Computed properties of HfTaB2 (P4/mmm)

This crystal was derived from HfTaC2 (P4/mmm; itself made from TaC by substitution) by replacing C by B.

Method
Structure relaxed by r2SCAN in the program VASP. Relaxed separately: PBEsol (VASP), the machine-learned potential MACE-MPA-0 and LDA (GPAW).

Computing times, on virtual CPUs of a shared Intel Xeon server
Method | k-points | One run
r2SCAN (VASP) | 12×12×9 | not given
r2SCAN (GPAW) | 12×12×9 | 2.5 min on 2 CPUs
PBEsol (VASP) | 12×12×9 | not given
LDA (GPAW) | 12×12×9 | 72 s on 2 CPUs
rSCAN (GPAW) | 12×12×9 | 2.6 min on 2 CPUs
MACE-MPA-0 | n/a | under 1 s on 1 CPU
One run is the wall time to compute the 4-atom cell from scratch, at fixed geometry with those k-points, plus any analysis of its bands, orbitals and charges, which differs between methods.

The Fermi velocity is from interpolated bands, which at times puts it 10 to 20% too low. The density of states is a broadened average over interpolated bands, and can be 20% or more from the value at the Fermi level itself.

Properties
Property | r2SCAN | PBEsol | MACE-MPA-0 | LDA
Formation energy (eV/atom) | −0.613 | −0.573 | −0.557 | −0.560
Volume per atom (Å³) | 12.90 | 12.67 | 13.16 | 12.41
Bulk modulus (GPa) | 219 | 224 | 222 | n/a
Density of states at E_F (states/eV per atom) | 0.30 | 0.31 | n/a | 0.31
Shear modulus (GPa) | 137 | 137 | 139 | n/a
Debye temperature from elasticity (K) | 470 | 470 | 476 | n/a
Highest phonon at Γ (cm⁻¹) | n/a | 646 | 554 | n/a
Mean Fermi velocity (10⁵ m/s) | 8.3 | 7.8 | n/a | 7.8

It has no band gap in r2SCAN.

Experiment
A sample of this composition has been made, with a cell that fits Pnma (Talmy et al., 2021).

Stability
At 0 K, PBEsol finds no imaginary vibration at the zone centre.

Structure
The crystal is tetragonal (P4/mmm). Its primitive cell in extended XYZ format, in Å:
4
Lattice="3.3176 0 0 0 3.3176 0 0 0 4.6884" pbc="T T T"
B 0 0 2.344
B 1.659 1.659 0
Hf 1.659 1.659 2.344
Ta 0 0 0